Hg2SSe (Pmmn)

Hg2SSe was modelled from Cd2SSe (Pmmn; itself made from CdS by substitution) by replacing Cd by Hg.

How was it computed?
The geometry is from r2SCAN (VASP, 450 eV cutoff) under symmetry constraints. Values from PBEsol (VASP) follow a separate relaxation.

Computing times, on virtual CPUs of a shared Intel Xeon server
Method | k-points | One run
r2SCAN (VASP) | 10×7×5 | not given
r2SCAN (GPAW) | 10×7×5 | 3.9 min on 8 CPUs
PBEsol (VASP) | 10×7×5 | not given
r2SCAN+rVV10 (VASP) | 10×7×5 | not given
HSE06 (VASP) | 5×4×3 | not given
One run is the wall time to compute the 8-atom cell from scratch, at fixed geometry with those k-points, plus any analysis of its bands, orbitals and charges, which differs between methods.

A machine-learned potential finds that this structure, once disturbed, distorts and gains at least 80 meV per atom. The formation energy's elemental references include the S8 molecule. The density of states is a broadened average over interpolated bands, and can be 20% or more from the value at the Fermi level itself.

Where are the atoms?
The crystal is orthorhombic (Pmmn). Its primitive cell in JSON:
{"lattice_angstrom": [[3.9517, 0.0, 0.0], [0.0, 5.7424, 0.0], [0.0, 0.0, 7.929]], "species": ["S", "S", "Se", "Se", "Hg", "Hg", "Hg", "Hg"], "fractional": [[0.5, 0.0, 0.1203], [0.0, 0.5, 0.8797], [0.0, 0.5, 0.3712], [0.5, 0.0, 0.6288], [0.5, 0.5, 0.1158], [0.0, 0.0, 0.3651], [0.5, 0.5, 0.6349], [0.0, 0.0, 0.8842]]}

What is known of its stability?
At 0 K, the machine-learned potential MACE-MPA-0 finds it unstable, with imaginary vibration at the zone centre (down to 105i cm⁻¹).

What does the calculation predict?
Formation energy (eV/atom): r2SCAN gives −0.069, PBEsol gives −0.076
Volume per atom (Å³): r2SCAN gives 22.49, PBEsol gives 21.67
Density of states at E_F (states/eV per atom): r2SCAN gives 0.42, PBEsol gives 0.47

It has no band gap in r2SCAN, and the states at the Fermi level are mainly Se p, S p and Hg d. In GPAW, r2SCAN gives a formation energy of −0.131 eV/atom. With 13×9×6 k-points in place of 10×7×5, r2SCAN gives a density of states at E_F of 0.46 states/eV per atom.

What has been measured?
A sample of this composition has been made, with a cell that fits F-43m (Voronin et al., 2001).